Computed properties of In4Sb3AsSn4S4 (R3m)

In4Sb3AsSn4S4 was built from InSbSnS (R3m) by replacing 25% of the Sb by As in an ordered pattern.

How was it computed?
Structure relaxed by r2SCAN in the program VASP. Relaxed separately: PBEsol (VASP).

Computing times, on virtual CPUs of a shared Intel Xeon server
Method | k-points | One run
r2SCAN (VASP) | 5×5×5 | 3.5 min on 8 CPUs
PBEsol (VASP) | 5×5×5 | 2.7 min on 6 CPUs
HSE06 (VASP) | 3×3×3 | 19 min on 16 CPUs
One run is the wall time to compute the 16-atom cell from scratch, at fixed geometry with those k-points, plus any analysis of its bands, orbitals and charges, which differs between methods.

The formation energy's elemental references include the S8 molecule. The density of states is a broadened average over interpolated bands, and can be 20% or more from the value at the Fermi level itself.

Where are the atoms?
data_In4Sb3AsSn4S4
_symmetry_space_group_name_H-M 'R3m'
_symmetry_Int_Tables_number 160
_cell_length_a 9.527
_cell_length_b 9.527
_cell_length_c 18.337
_cell_angle_alpha 90
_cell_angle_beta 90
_cell_angle_gamma 120
loop_
_atom_site_label
_atom_site_fract_x
_atom_site_fract_y
_atom_site_fract_z
S1 0.336 0.168 0.0285
S2 0 0 0.3624
In1 0.346 0.173 0.1686
In2 0 0 0.5023
Sn1 0.0009 0.5004 0.0329
Sn2 0 0 0.0268
As1 0 0 0.8751
Sb1 0.166 0.332 0.2082

What does the calculation predict?
Method | Formation energy (eV/atom) | Volume per atom (Å³) | Density of states within 0.4 eV of E_F (states/eV per atom)
r2SCAN | −0.266 | 30.03 | 0.09
PBEsol | −0.197 | 28.92 | 0.11

It has no band gap in r2SCAN, and the states at the Fermi level are mainly S p and Sn s. The machine-learned potential SevenNet-l3i5 has no result, as it relaxes the crystal to another structure.